Relaxed structures: Ta3W2

In Ta3W2, every Ta atom was replaced by V, Zr or Nb. Each began in the structure of Ta3W2, and the atoms and the lattice relaxed within its symmetry.

Ta3W2 (I4/mmm), relaxed in r2SCAN-L (VASP):
{"group": "I4/mmm", "cell": {"a": 3.252, "c": 16.288}, "sites": [["Ta", "2a", 0, 0, 0], ["Ta", "4e", 0, 0, 0.1964], ["W", "4e", 0, 0, 0.4001]]}

V3W2 (I4/mmm), relaxed in PBEsol (our DFT code):
{"group": "I4/mmm", "cell": {"a": 3.037, "c": 15.114}, "sites": [["V", "2a", 0, 0, 0], ["V", "4e", 0, 0, 0.201], ["W", "4e", 0, 0, 0.3986]]}

V3W2 (I4/mmm), relaxed in r2SCAN-L (VASP):
{"group": "I4/mmm", "cell": {"a": 3.071, "c": 15.242}, "sites": [["V", "2a", 0, 0, 0], ["V", "4e", 0, 0, 0.201], ["W", "4e", 0, 0, 0.3986]]}

V3W2 (I4/mmm), relaxed in HSE06 (our DFT code):
{"group": "I4/mmm", "cell": {"a": 3.047, "c": 15.155}, "sites": [["V", "2a", 0, 0, 0], ["V", "4e", 0, 0, 0.2013], ["W", "4e", 0, 0, 0.3987]]}

Zr3W2 (I4/mmm), relaxed in r2SCAN-L (VASP):
{"group": "I4/mmm", "cell": {"a": 3.395, "c": 17.292}, "sites": [["W", "4e", 0, 0, 0.4], ["Zr", "2a", 0, 0, 0], ["Zr", "4e", 0, 0, 0.1879]]}

Nb3W2 (I4/mmm), relaxed in r2SCAN-L (VASP):
{"group": "I4/mmm", "cell": {"a": 3.248, "c": 16.298}, "sites": [["Nb", "2a", 0, 0, 0], ["Nb", "4e", 0, 0, 0.1971], ["W", "4e", 0, 0, 0.4001]]}

Zr3W2 (I4/mmm), held on the lattice of Ta3W2, relaxed in r2SCAN-L (VASP):
{"group": "I4/mmm", "cell": {"a": 3.252, "c": 16.288}, "sites": [["W", "4e", 0, 0, 0.3994], ["Zr", "2a", 0, 0, 0], ["Zr", "4e", 0, 0, 0.1937]]}
